Tetragonal ZrNiSi2 from first principles

This crystal was built from TiNiSi2 (P4/nmm) by replacing Ti by Zr.

How was it computed?
Our DFT code relaxed the cell in r2SCAN, with our DFT code's soft PAW datasets, plane waves to 500 eV, Gaussian smearing of 0.1 eV. A copy was also relaxed with the hybrid HSE06 (our DFT code).

Computing times, on virtual CPUs of a shared AMD EPYC server
Method | k-points | One run
r2SCAN (our DFT code) | 10×10×5 | 49 s on 1 CPU
r2SCAN+SOC (our DFT code) | 10×10×5 | 82 s on 2 CPUs
r2SCAN-L (VASP) | 10×10×5 | not given
HSE06 (our DFT code) | 8×8×4 | 47 s on 4 CPUs
One run is the wall time to compute the 8-atom cell from scratch, at fixed geometry with those k-points, plus any analysis of its bands, orbitals and charges, which differs between methods.

The properties listed below are for a state with no moment on Ni. The resistivity is only the part that phonons cause in a perfect, ordered crystal, by the Boltzmann equation with harmonic phonons and no thermal expansion. In tests, half of 74 compounds measured 1.1 to 2 times r2SCAN's value, or 1.2 to 2.1 times PBEsol's, in part from their defects. A quarter measured more, carbides often several times as much, and a few about a third less than was computed. The mean over directions is the inverse of the mean conductivity, and is near a polycrystal's value. HSE06 tends to make a metal's bands too wide and its moments too large, so a GGA is often nearer to measurement.

Where are the atoms?
The crystal is tetragonal (P4/nmm). Its primitive cell in JSON:
{"lattice_angstrom": [[3.6799, 0.0, 0.0], [0.0, 3.6799, 0.0], [0.0, 0.0, 8.9745]], "species": ["Si", "Si", "Si", "Si", "Zr", "Zr", "Ni", "Ni"], "fractional": [[0.0, 0.0, 0.5], [0.5, 0.5, 0.5], [0.5, 0.0, 0.8496], [0.0, 0.5, 0.1504], [0.5, 0.0, 0.2617], [0.0, 0.5, 0.7383], [0.0, 0.0, 0.0], [0.5, 0.5, 0.0]]}

What does the calculation predict?
Property | r2SCAN | HSE06
Formation energy (eV/atom) | −0.676 | −0.693
Volume per atom (Å³) | 15.19 | 15.05
Resistivity from phonons at 300 K (mean over directions), in μΩ cm | 25.5 | n/a
Bulk modulus (GPa) | n/a | 144

It has no band gap in r2SCAN, and the states at the Fermi level are mainly Ni d and Zr d. It has none in HSE06 either.

What is known of its stability?
At 0 K, r2SCAN finds no imaginary vibration in a supercell of 256 atoms.